Relaxed structures from a DFT study of interstitial Pd in Si (Fd-3m)

They can include metastable forms and reference structures, such as a clean host or a free molecule. Learned potentials proposed many of the starting structures, and made any amorphous part.

A periodic cell (PdSi54, charge +2), relaxed in r2SCAN with forces of up to 0.12 eV/Å left:
55
Lattice="8.1665 -8.1665 0 8.1665 0 8.1665 0 -8.1665 8.1665" pbc="T T T"
Si 7.469 -6.122 2.044
Si 4.76 -3.409 2.041
Si 2.043 -0.699 2.044
Si 8.862 -10.214 3.403
Si 6.121 -7.472 3.403
Si 3.406 -4.761 3.407
Si 7.524 -8.81 4.739
Si 10.253 -6.082 4.722
Si 4.754 -6.125 4.768
Si 2.042 -3.415 4.77
Si 7.461 -3.402 4.758
Si 4.764 -0.706 4.76
Si 8.857 -12.929 6.138
Si 6.177 -10.157 6.097
Si 11.565 -10.212 6.108
Si 3.406 -7.476 6.138
Si 8.888 -7.444 6.081
Si 6.122 -4.767 6.106
Si 7.474 -11.573 7.476
Si 4.759 -8.859 7.477
Si 10.245 -8.801 7.452
Si 1.991 -6.175 7.519
Si 7.531 -6.088 7.454
Si 12.934 -6.126 7.505
Si 4.762 -3.406 7.461
Si 10.21 -3.402 7.507
Si 7.447 -0.724 7.53
Si 11.549 -12.952 8.735
Si 8.834 -10.15 8.742
Si 6.183 -7.5 8.742
Si 6.123 -12.922 8.844
Si 3.412 -10.211 8.846
Si 8.808 -15.692 8.875
Si 14.248 -10.252 8.888
Si 11.568 -7.464 8.854
Si 8.87 -4.767 8.856
Si 10.064 -11.49 10.212
Si 7.49 -8.843 10.211
Si 12.926 -8.815 10.215
Si 4.841 -6.267 10.211
Si 10.211 -6.125 10.233
Si 7.519 -3.41 10.215
Pd 12.239 -12.258 10.901
Si 6.121 -10.211 11.547
Si 11.575 -15.689 11.564
Si 14.431 -13.01 11.569
Si 8.811 -12.924 11.563
Si 11.491 -10.069 11.568
Si 8.842 -7.493 11.57
Si 10.151 -8.836 13.036
Si 7.497 -6.183 13.035
Si 12.955 -11.551 13.051
Si 14.255 -15.7 14.326
Si 11.57 -12.93 14.319
Si 8.803 -10.248 14.326

A periodic cell (PdSi54, charge +4), relaxed in r2SCAN with forces of up to 0.10 eV/Å left:
55
Lattice="8.1665 -8.1665 0 8.1665 0 8.1665 0 -8.1665 8.1665" pbc="T T T"
Si 7.462 -6.131 2.035
Si 4.757 -3.41 2.047
Si 2.035 -0.705 2.033
Si 8.868 -10.204 3.411
Si 6.129 -7.462 3.414
Si 3.406 -4.759 3.402
Si 7.534 -8.8 4.744
Si 10.243 -6.101 4.749
Si 4.753 -6.119 4.763
Si 2.047 -3.413 4.762
Si 7.462 -3.406 4.756
Si 4.762 -0.706 4.758
Si 8.841 -12.91 6.107
Si 11.562 -10.213 6.102
Si 6.219 -10.121 6.137
Si 3.42 -7.482 6.115
Si 8.885 -7.456 6.116
Si 6.126 -4.777 6.1
Si 4.78 -3.396 7.442
Si 7.486 -11.589 7.504
Si 4.742 -8.848 7.501
Si 10.257 -8.818 7.472
Si 1.94 -6.206 7.477
Si 7.525 -6.083 7.469
Si 12.939 -6.125 7.513
Si 10.208 -3.393 7.513
Si 7.45 -0.714 7.496
Si 11.574 -12.971 8.681
Si 8.863 -10.142 8.796
Si 6.21 -7.482 8.791
Si 8.797 -15.701 8.869
Si 6.117 -12.921 8.852
Si 3.412 -10.216 8.852
Si 14.26 -10.237 8.861
Si 11.571 -7.464 8.857
Si 8.871 -4.763 8.857
Si 10.051 -11.594 10.205
Si 7.482 -8.858 10.238
Si 12.967 -8.798 10.202
Si 4.734 -6.281 10.182
Si 10.222 -6.115 10.226
Si 7.534 -3.369 10.196
Pd 12.236 -12.251 10.895
Si 8.851 -7.476 11.543
Si 11.536 -15.707 11.577
Si 8.796 -12.969 11.585
Si 14.438 -12.909 11.574
Si 6.112 -10.221 11.555
Si 11.604 -10.05 11.602
Si 10.125 -8.855 12.987
Si 7.468 -6.192 12.981
Si 12.938 -11.544 13.102
Si 14.244 -15.684 14.307
Si 11.553 -12.942 14.338
Si 8.81 -10.254 14.31

A periodic cell (PdSi54), relaxed in r2SCAN with forces of up to 0.12 eV/Å left:
55
Lattice="8.1665 -8.1665 0 8.1665 0 8.1665 0 -8.1665 8.1665" pbc="T T T"
Si 7.485 -6.122 2.042
Si 4.768 -3.404 2.04
Si 2.001 -0.72 1.998
Si 8.846 -10.209 3.42
Si 6.125 -7.488 3.405
Si 3.404 -4.764 3.405
Si 7.483 -8.844 4.767
Si 4.765 -6.126 4.759
Si 10.194 -6.128 4.757
Si 2.046 -3.406 4.766
Si 7.483 -3.405 4.757
Si 4.76 -0.694 4.753
Si 8.849 -12.929 6.132
Si 6.127 -10.212 6.13
Si 11.569 -10.208 6.13
Si 3.404 -7.487 6.126
Si 8.848 -7.489 6.131
Si 6.125 -4.766 6.126
Si 7.487 -11.57 7.483
Si 4.769 -8.844 7.479
Si 10.211 -8.847 7.482
Si 2.048 -6.122 7.481
Si 7.481 -6.131 7.48
Si 12.928 -6.12 7.502
Si 4.76 -3.409 7.479
Si 10.171 -3.371 7.514
Si 7.507 -0.703 7.508
Si 8.843 -15.639 8.845
Si 3.415 -10.21 8.847
Si 8.85 -10.21 8.845
Si 14.276 -10.206 8.845
Si 8.846 -4.779 8.848
Si 6.129 -12.928 8.85
Si 11.57 -12.931 8.854
Si 6.127 -7.491 8.853
Si 11.568 -7.489 8.851
Si 10.208 -11.57 10.201
Si 7.491 -8.85 10.199
Si 12.926 -8.848 10.208
Si 4.766 -6.128 10.199
Si 10.211 -6.128 10.207
Si 7.523 -3.363 10.165
Si 11.504 -15.718 11.519
Si 14.358 -12.875 11.519
Si 8.851 -12.927 11.569
Si 6.129 -10.205 11.567
Si 11.569 -10.217 11.57
Si 8.849 -7.493 11.568
Pd 12.91 -14.277 12.92
Si 12.935 -11.562 12.926
Si 10.214 -8.849 12.924
Si 7.505 -6.123 12.921
Si 8.842 -10.204 14.281
Si 14.335 -15.695 14.35
Si 11.511 -12.88 14.366

A periodic cell (PdSi54, charge +1, net moment 1 μB), relaxed in r2SCAN:
55
Lattice="8.1665 -8.1665 0 8.1665 0 8.1665 0 -8.1665 8.1665" pbc="T T T"
Si 7.472 -6.124 2.041
Si 4.761 -3.405 2.041
Si 2.043 -0.697 2.043
Si 8.86 -10.214 3.406
Si 6.12 -7.473 3.404
Si 3.404 -4.764 3.408
Si 7.524 -8.808 4.741
Si 10.26 -6.072 4.714
Si 4.752 -6.129 4.768
Si 2.039 -3.416 4.768
Si 7.468 -3.406 4.756
Si 4.762 -0.7 4.756
Si 8.845 -12.937 6.134
Si 11.568 -10.214 6.111
Si 6.186 -10.147 6.124
Si 3.397 -7.49 6.134
Si 8.896 -7.437 6.078
Si 6.12 -4.764 6.111
Si 10.242 -8.802 7.447
Si 7.53 -6.092 7.447
Si 7.487 -11.566 7.48
Si 4.767 -8.846 7.481
Si 1.983 -6.184 7.492
Si 12.932 -6.122 7.502
Si 4.75 -3.416 7.463
Si 10.212 -3.404 7.502
Si 7.438 -0.73 7.534
Si 11.527 -12.972 8.735
Si 6.126 -12.919 8.847
Si 3.413 -10.207 8.847
Si 8.841 -10.144 8.765
Si 6.188 -7.491 8.766
Si 8.808 -15.693 8.872
Si 14.24 -10.261 8.896
Si 11.571 -7.469 8.857
Si 8.864 -4.763 8.858
Si 10.084 -11.508 10.176
Si 7.491 -8.841 10.202
Si 12.919 -8.823 10.221
Si 4.824 -6.249 10.178
Si 10.207 -6.128 10.226
Si 7.511 -3.417 10.224
Pd 12.234 -12.266 10.906
Si 11.58 -15.681 11.557
Si 14.411 -12.991 11.603
Si 8.819 -12.918 11.554
Si 6.126 -10.208 11.554
Si 11.511 -10.091 11.6
Si 8.841 -7.494 11.578
Si 12.976 -11.527 13.05
Si 10.147 -8.846 13.011
Si 7.49 -6.189 13.011
Si 14.259 -15.698 14.331
Si 11.582 -12.919 14.319
Si 8.803 -10.242 14.331

A periodic cell (PdSi54, charge +3, net moment 1 μB), relaxed in r2SCAN:
55
Lattice="8.1665 -8.1665 0 8.1665 0 8.1665 0 -8.1665 8.1665" pbc="T T T"
Si 7.467 -6.127 2.038
Si 4.759 -3.408 2.044
Si 2.039 -0.703 2.039
Si 8.864 -10.209 3.409
Si 6.126 -7.467 3.409
Si 3.407 -4.761 3.404
Si 7.526 -8.807 4.745
Si 10.245 -6.091 4.737
Si 4.754 -6.122 4.766
Si 2.046 -3.413 4.766
Si 7.464 -3.404 4.758
Si 4.764 -0.705 4.758
Si 8.849 -12.919 6.12
Si 11.564 -10.212 6.105
Si 6.197 -10.145 6.12
Si 3.414 -7.482 6.124
Si 8.887 -7.451 6.098
Si 6.124 -4.771 6.104
Si 7.483 -11.583 7.493
Si 4.75 -8.854 7.489
Si 10.251 -8.811 7.465
Si 1.97 -6.188 7.494
Si 7.528 -6.086 7.461
Si 12.936 -6.125 7.509
Si 4.77 -3.401 7.453
Si 10.207 -3.398 7.509
Si 7.447 -0.716 7.513
Si 11.563 -12.962 8.707
Si 6.119 -12.922 8.848
Si 3.41 -10.215 8.848
Si 8.848 -10.146 8.771
Si 6.199 -7.494 8.766
Si 8.806 -15.694 8.868
Si 14.255 -10.243 8.873
Si 11.57 -7.464 8.857
Si 8.868 -4.764 8.857
Si 10.063 -11.538 10.213
Si 7.487 -8.851 10.225
Si 12.947 -8.807 10.21
Si 4.784 -6.275 10.194
Si 10.216 -6.119 10.228
Si 7.525 -3.389 10.208
Pd 12.235 -12.264 10.903
Si 11.553 -15.698 11.57
Si 14.43 -12.962 11.565
Si 8.803 -12.946 11.572
Si 6.118 -10.216 11.552
Si 11.55 -10.065 11.585
Si 8.846 -7.484 11.555
Si 10.136 -8.843 13.01
Si 7.483 -6.186 13.006
Si 12.938 -11.539 13.077
Si 14.25 -15.689 14.314
Si 11.562 -12.935 14.329
Si 8.806 -10.248 14.318

A periodic cell (PdSi54, charge +2), relaxed in r2SCAN with forces of up to 0.26 eV/Å left:
55
Lattice="8.1665 -8.1665 0 8.1665 0 8.1665 0 -8.1665 8.1665" pbc="T T T"
Si 7.536 -6.089 2.016
Si 4.823 -3.378 2.018
Si 2.065 -0.677 2.041
Si 8.87 -10.215 3.345
Si 6.112 -7.428 3.301
Si 3.491 -4.811 3.297
Si 7.384 -8.772 4.714
Si 2.136 -3.53 4.697
Si 4.79 -6.126 4.774
Si 10.234 -6.125 4.775
Si 7.512 -3.402 4.781
Si 4.784 -0.68 4.771
Pd 9.124 -9.962 5.877
Si 8.89 -12.967 6.102
Si 11.633 -10.255 6.089
Si 6.108 -10.184 6.109
Si 3.424 -7.49 6.114
Si 8.829 -7.441 6.099
Si 6.147 -4.766 6.114
Si 7.55 -11.528 7.46
Si 4.771 -8.838 7.501
Si 2.073 -6.138 7.492
Si 7.486 -6.128 7.531
Si 12.987 -6.095 7.466
Si 4.78 -3.423 7.525
Si 10.227 -3.401 7.488
Si 7.508 -0.682 7.487
Si 10.262 -8.809 7.607
Si 8.869 -15.654 8.83
Si 6.181 -12.897 8.802
Si 3.421 -10.211 8.834
Si 14.317 -10.211 8.833
Si 11.647 -7.44 8.829
Si 8.872 -4.763 8.836
Si 11.579 -12.947 8.859
Si 8.879 -10.202 8.904
Si 6.132 -7.498 8.864
Si 10.241 -11.582 10.239
Si 12.945 -8.861 10.198
Si 7.499 -8.841 10.238
Si 4.775 -6.135 10.226
Si 10.219 -6.142 10.195
Si 7.495 -3.415 10.218
Si 11.581 -15.662 11.571
Si 8.87 -12.928 11.581
Si 14.303 -12.938 11.567
Si 6.153 -10.21 11.581
Si 11.591 -10.201 11.571
Si 8.876 -7.489 11.57
Si 12.945 -11.573 12.931
Si 10.23 -8.849 12.938
Si 7.502 -6.133 12.926
Si 14.32 -15.658 14.28
Si 11.588 -12.923 14.286
Si 8.87 -10.205 14.291

A periodic cell (PdSi54, charge +2), relaxed in r2SCAN with forces of up to 0.15 eV/Å left:
55
Lattice="8.1665 -8.1665 0 8.1665 0 8.1665 0 -8.1665 8.1665" pbc="T T T"
Si 7.49 -6.119 2.105
Si 4.703 -3.368 2.147
Si 2.075 -0.745 2.146
Si 8.817 -10.25 3.428
Si 6.126 -7.488 3.398
Si 3.364 -4.792 3.429
Si 7.489 -8.841 4.769
Si 4.772 -6.127 4.768
Si 10.203 -6.123 4.758
Si 2.005 -3.441 4.807
Si 7.486 -3.412 4.756
Si 4.714 -0.729 4.782
Si 6.12 -10.184 6.111
Si 11.537 -10.242 6.143
Si 3.426 -7.494 6.109
Si 8.846 -7.478 6.112
Si 6.131 -4.767 6.113
Si 8.803 -12.975 6.165
Si 7.476 -11.517 7.489
Si 4.769 -8.843 7.494
Si 10.199 -8.838 7.482
Si 2.09 -6.144 7.489
Si 7.485 -6.126 7.477
Si 12.844 -6.063 7.511
Si 4.77 -3.417 7.484
Si 10.211 -3.4 7.483
Si 7.543 -0.771 7.505
Pd 7.071 -14.713 7.9
Si 11.583 -12.931 8.842
Si 3.401 -10.213 8.83
Si 8.853 -10.189 8.842
Si 14.291 -10.226 8.834
Si 6.13 -7.482 8.838
Si 11.553 -7.485 8.837
Si 8.845 -4.763 8.822
Si 9.002 -15.747 8.856
Si 6.044 -12.775 8.859
Si 10.227 -11.552 10.189
Si 7.481 -8.841 10.204
Si 12.951 -8.829 10.182
Si 4.769 -6.133 10.203
Si 10.198 -6.12 10.192
Si 7.487 -3.415 10.193
Si 8.87 -12.911 11.536
Si 14.285 -12.921 11.539
Si 11.588 -10.186 11.532
Si 8.857 -7.487 11.538
Si 11.583 -15.643 11.575
Si 6.138 -10.193 11.577
Si 12.951 -11.539 12.901
Si 10.234 -8.828 12.901
Si 7.487 -6.122 12.877
Si 14.266 -15.673 14.151
Si 11.571 -12.898 14.218
Si 8.878 -10.212 14.216

A periodic cell (PdSi54, charge +1, net moment 1 μB), relaxed in r2SCAN with forces of up to 0.11 eV/Å left:
55
Lattice="8.1665 -8.1665 0 8.1665 0 8.1665 0 -8.1665 8.1665" pbc="T T T"
Si 7.519 -6.14 2.049
Si 4.78 -3.427 2.031
Si 2.072 -0.707 2.04
Si 8.877 -10.225 3.401
Si 6.141 -7.513 3.428
Si 3.427 -4.778 3.401
Si 10.208 -6.164 4.734
Si 7.481 -3.439 4.733
Si 7.518 -8.873 4.768
Si 4.779 -6.137 4.768
Si 2.069 -3.417 4.761
Si 4.787 -0.701 4.754
Si 8.871 -12.947 6.109
Si 6.146 -10.226 6.117
Si 11.593 -10.219 6.114
Si 3.423 -7.504 6.12
Si 8.867 -7.506 6.125
Si 6.142 -4.782 6.124
Si 12.869 -6.049 7.371
Si 7.587 -0.753 7.398
Si 7.508 -11.594 7.474
Si 4.786 -8.864 7.477
Si 10.24 -8.864 7.479
Si 2.061 -6.138 7.477
Si 7.506 -6.143 7.481
Si 4.788 -3.407 7.479
Si 10.222 -3.414 7.478
Pd 14.216 -7.549 8.708
Si 8.891 -15.691 8.826
Si 6.122 -12.944 8.812
Si 11.595 -12.946 8.826
Si 3.427 -10.228 8.831
Si 8.864 -10.224 8.823
Si 14.329 -10.229 8.829
Si 6.144 -7.504 8.837
Si 11.582 -7.481 8.822
Si 8.868 -4.781 8.832
Si 10.215 -11.597 10.178
Si 7.508 -8.865 10.192
Si 4.785 -6.138 10.194
Si 10.238 -6.13 10.205
Si 7.521 -3.41 10.204
Si 12.909 -8.906 10.268
Si 8.868 -12.944 11.548
Si 14.32 -12.944 11.542
Si 6.141 -10.226 11.542
Si 8.868 -7.497 11.54
Si 11.597 -15.671 11.551
Si 11.546 -10.259 11.568
Si 12.969 -11.573 12.901
Si 10.231 -8.844 12.91
Si 7.517 -6.135 12.912
Si 14.312 -15.659 14.241
Si 11.53 -12.894 14.192
Si 8.897 -10.269 14.207

A periodic cell (PdSi54, charge +1, net moment 1 μB), relaxed in r2SCAN with forces of up to 0.15 eV/Å left:
55
Lattice="8.1665 -8.1665 0 8.1665 0 8.1665 0 -8.1665 8.1665" pbc="T T T"
Si 7.463 -6.119 2.067
Si 4.753 -3.416 2.063
Si 2.055 -0.65 2.099
Si 8.856 -10.176 3.444
Si 6.105 -7.485 3.421
Si 3.385 -4.767 3.421
Si 7.46 -8.841 4.793
Si 4.748 -6.122 4.782
Si 10.164 -6.096 4.811
Si 2.025 -3.41 4.788
Si 7.471 -3.4 4.791
Si 4.771 -0.711 4.795
Si 8.816 -12.935 6.136
Si 6.102 -10.216 6.137
Si 11.545 -10.212 6.141
Si 3.386 -7.484 6.137
Si 8.824 -7.489 6.149
Si 6.106 -4.762 6.141
Si 7.452 -11.581 7.501
Si 10.181 -8.857 7.501
Si 4.751 -8.842 7.494
Si 2.027 -6.117 7.491
Si 7.468 -6.117 7.503
Si 12.898 -6.15 7.539
Si 4.75 -3.398 7.499
Si 10.16 -3.336 7.593
Si 7.537 -0.705 7.586
Si 6.107 -12.941 8.848
Si 11.546 -12.921 8.849
Si 8.868 -15.623 8.898
Si 3.416 -10.173 8.9
Si 8.818 -10.221 8.852
Si 14.266 -10.204 8.868
Si 6.114 -7.491 8.851
Si 11.535 -7.505 8.868
Si 8.829 -4.774 8.875
Si 10.179 -11.576 10.215
Si 7.462 -8.859 10.212
Si 12.91 -8.85 10.236
Si 4.764 -6.104 10.189
Si 10.192 -6.132 10.236
Si 7.531 -3.337 10.208
Si 14.334 -12.873 11.481
Si 11.58 -15.617 11.616
Si 8.82 -12.923 11.585
Si 6.115 -10.223 11.578
Si 11.538 -10.218 11.569
Si 8.825 -7.506 11.564
Si 10.195 -8.847 12.949
Si 7.492 -6.144 12.939
Si 12.893 -11.552 12.951
Pd 13.101 -14.1 13.148
Si 8.836 -10.202 14.307
Si 14.347 -15.765 14.375
Si 11.445 -12.862 14.393

A periodic cell (PdSi54), relaxed in r2SCAN with forces of up to 0.15 eV/Å left:
55
Lattice="8.1665 -8.1665 0 8.1665 0 8.1665 0 -8.1665 8.1665" pbc="T T T"
Si 7.514 -6.112 2.011
Si 4.792 -3.391 2.014
Si 2.065 -0.666 2.021
Si 8.88 -10.207 3.38
Si 6.155 -7.476 3.376
Si 3.433 -4.754 3.379
Si 7.523 -8.835 4.725
Si 4.8 -6.11 4.729
Si 10.229 -6.12 4.736
Si 2.074 -3.397 4.735
Si 7.507 -3.399 4.734
Si 4.791 -0.673 4.74
Si 8.881 -12.916 6.109
Si 6.166 -10.19 6.099
Si 11.604 -10.21 6.104
Si 3.419 -7.457 6.088
Si 8.88 -7.489 6.104
Si 6.157 -4.761 6.106
Si 4.75 -8.863 7.412
Si 7.52 -6.126 7.443
Si 10.28 -3.33 7.393
Si 7.515 -11.557 7.457
Si 10.244 -8.847 7.454
Si 2.073 -6.108 7.466
Si 12.957 -6.11 7.456
Si 4.796 -3.402 7.456
Si 7.509 -0.669 7.462
Si 8.971 -4.692 8.741
Si 8.875 -15.642 8.824
Si 6.152 -12.916 8.823
Si 11.61 -12.923 8.833
Si 3.43 -10.189 8.832
Si 8.881 -10.201 8.822
Si 14.324 -10.216 8.823
Si 6.087 -7.542 8.779
Si 11.605 -7.486 8.816
Pd 7.456 -5.978 10.091
Si 10.236 -11.565 10.178
Si 7.507 -8.859 10.173
Si 12.97 -8.841 10.171
Si 4.782 -6.119 10.194
Si 10.261 -6.103 10.153
Si 7.532 -3.387 10.169
Si 8.874 -12.922 11.548
Si 11.577 -10.174 11.529
Si 11.596 -15.648 11.556
Si 14.257 -12.857 11.638
Si 6.148 -10.201 11.553
Si 8.881 -7.478 11.57
Si 12.913 -11.502 12.93
Si 10.232 -8.824 12.9
Si 7.495 -6.095 12.932
Si 8.858 -10.177 14.247
Si 14.313 -15.645 14.275
Si 11.599 -12.925 14.257

A periodic cell (PdSi54, charge +2), relaxed in r2SCAN with forces of up to 0.22 eV/Å left:
55
Lattice="8.1665 -8.1665 0 8.1665 0 8.1665 0 -8.1665 8.1665" pbc="T T T"
Si 7.462 -6.121 2.074
Si 4.749 -3.409 2.073
Si 2.054 -0.646 2.106
Si 8.858 -10.178 3.437
Si 6.107 -7.486 3.419
Si 3.385 -4.764 3.419
Si 7.462 -8.844 4.794
Si 4.749 -6.122 4.782
Si 10.162 -6.094 4.812
Si 2.026 -3.408 4.793
Si 7.469 -3.404 4.794
Si 4.775 -0.71 4.805
Si 8.82 -12.932 6.129
Si 6.106 -10.22 6.128
Si 11.546 -10.211 6.137
Si 3.389 -7.483 6.129
Si 8.826 -7.492 6.139
Si 6.107 -4.764 6.134
Si 7.462 -11.577 7.503
Si 10.183 -8.855 7.508
Si 4.753 -8.843 7.49
Si 2.03 -6.119 7.491
Si 7.468 -6.121 7.501
Si 12.908 -6.132 7.546
Si 4.75 -3.402 7.499
Si 10.149 -3.33 7.613
Si 7.54 -0.721 7.61
Si 11.545 -12.921 8.839
Si 8.822 -10.219 8.848
Si 6.117 -7.496 8.838
Si 8.867 -15.619 8.89
Si 6.104 -12.933 8.852
Si 3.418 -10.167 8.893
Si 14.258 -10.217 8.87
Si 11.541 -7.497 8.853
Si 8.821 -4.781 8.871
Si 10.18 -11.578 10.216
Si 7.461 -8.86 10.215
Si 12.913 -8.843 10.239
Si 4.762 -6.11 10.181
Si 10.196 -6.127 10.24
Si 7.524 -3.349 10.227
Si 14.319 -12.888 11.481
Si 11.588 -15.614 11.606
Si 8.82 -12.923 11.575
Si 6.117 -10.221 11.575
Si 11.536 -10.212 11.551
Si 8.825 -7.503 11.551
Si 12.881 -11.545 12.964
Si 10.195 -8.844 12.955
Si 7.494 -6.157 12.965
Pd 13.1 -14.1 13.172
Si 8.835 -10.203 14.295
Si 14.354 -15.774 14.374
Si 11.431 -12.847 14.379

A periodic cell (PdSi128, charge +1, net moment 1 μB), relaxed in r2SCAN:
129
Lattice="10.8887 -10.8887 0 10.8887 0 10.8887 0 -10.8887 10.8887" pbc="T T T"
Si 10.205 -8.852 2.041
Si 7.483 -6.13 2.042
Si 4.762 -3.407 2.038
Si 2.039 -0.684 2.038
Si 11.568 -12.934 3.397
Si 8.849 -10.212 3.401
Si 6.122 -7.486 3.403
Si 3.401 -4.767 3.397
Si 10.212 -11.572 4.763
Si 7.484 -8.852 4.76
Si 12.934 -8.852 4.764
Si 4.763 -6.122 4.765
Si 10.202 -6.134 4.758
Si 2.04 -3.406 4.759
Si 7.483 -3.4 4.763
Si 4.763 -0.684 4.76
Si 11.569 -15.654 6.119
Si 8.847 -12.933 6.117
Si 14.29 -12.933 6.117
Si 6.123 -10.213 6.118
Si 11.57 -10.208 6.122
Si 3.402 -7.489 6.117
Si 8.843 -7.492 6.119
Si 6.128 -4.764 6.122
Si 10.206 -14.294 7.48
Si 7.481 -11.577 7.48
Si 12.935 -11.569 7.482
Si 4.758 -8.854 7.48
Si 10.205 -8.851 7.484
Si 15.66 -8.849 7.49
Si 2.041 -6.13 7.479
Si 7.484 -6.131 7.485
Si 12.927 -6.128 7.491
Si 4.766 -3.4 7.481
Si 10.207 -3.409 7.492
Si 7.486 -0.676 7.49
Si 14.297 -15.662 8.826
Si 6.122 -12.931 8.847
Si 11.562 -12.927 8.828
Si 17.026 -12.935 8.837
Si 3.404 -10.213 8.847
Si 8.841 -10.214 8.836
Si 14.289 -10.198 8.837
Si 6.122 -7.496 8.837
Si 11.563 -7.488 8.842
Si 8.847 -4.772 8.842
Si 11.572 -18.369 8.85
Si 8.855 -15.652 8.851
Si 10.216 -17.008 10.219
Si 7.483 -14.295 10.205
Si 12.945 -14.281 10.168
Si 4.766 -11.569 10.214
Si 10.199 -11.578 10.198
Si 15.707 -11.517 10.175
Si 2.041 -8.851 10.205
Si 7.484 -8.852 10.203
Si 12.927 -8.844 10.206
Si 18.384 -8.84 10.209
Si 4.758 -6.137 10.196
Si 10.207 -6.129 10.212
Si 15.651 -6.126 10.211
Si 7.491 -3.409 10.206
Si 12.929 -3.406 10.207
Si 10.209 -0.685 10.21
Si 17.015 -15.669 11.542
Si 14.352 -12.875 11.463
Si 11.556 -10.209 11.543
Si 11.568 -21.098 11.565
Si 8.853 -18.37 11.568
Si 14.296 -18.39 11.559
Si 6.126 -15.656 11.566
Si 11.579 -15.645 11.576
Si 3.401 -12.934 11.565
Si 8.835 -12.929 11.558
Si 19.734 -12.933 11.566
Si 6.128 -10.209 11.57
Si 17.033 -10.191 11.579
Si 8.843 -7.493 11.563
Si 14.291 -7.49 11.567
Si 11.569 -4.766 11.566
Si 12.95 -17.05 12.945
Si 10.175 -14.274 12.946
Si 15.686 -14.312 12.921
Si 7.485 -11.571 12.933
Si 18.378 -11.573 12.936
Si 12.912 -11.539 12.921
Si 4.765 -8.852 12.934
Si 10.21 -8.849 12.928
Si 15.652 -8.845 12.936
Si 7.487 -6.125 12.928
Si 12.93 -6.128 12.927
Si 10.207 -3.406 12.927
Pd 13.118 -14.101 13.124
Si 14.289 -21.102 14.285
Si 11.564 -18.389 14.291
Si 17.025 -18.383 14.286
Si 8.836 -15.661 14.292
Si 19.735 -15.654 14.286
Si 6.122 -12.934 14.285
Si 17.008 -12.933 14.284
Si 8.84 -10.198 14.286
Si 14.291 -10.216 14.283
Si 11.571 -7.49 14.285
Si 14.361 -15.758 14.352
Si 11.463 -12.862 14.355
Si 18.376 -14.289 15.646
Si 15.65 -11.573 15.65
Si 12.934 -8.849 15.648
Si 10.212 -6.124 15.646
Si 15.706 -17.057 15.718
Si 12.919 -14.305 15.685
Si 10.164 -11.516 15.719
Si 7.488 -8.846 15.661
Si 17.012 -21.101 17.009
Si 14.287 -18.388 17.027
Si 19.742 -18.369 17.01
Si 11.555 -15.669 17.012
Si 17.034 -15.64 17.03
Si 8.836 -12.937 17.027
Si 14.288 -12.936 17.005
Si 11.583 -10.19 17.031
Si 18.386 -17.013 18.385
Si 15.651 -14.289 18.38
Si 12.936 -11.573 18.379
Si 10.209 -8.836 18.385
Si 19.741 -21.096 19.737
Si 17.017 -18.371 19.737
Si 14.29 -15.655 19.733
Si 11.57 -12.933 19.732
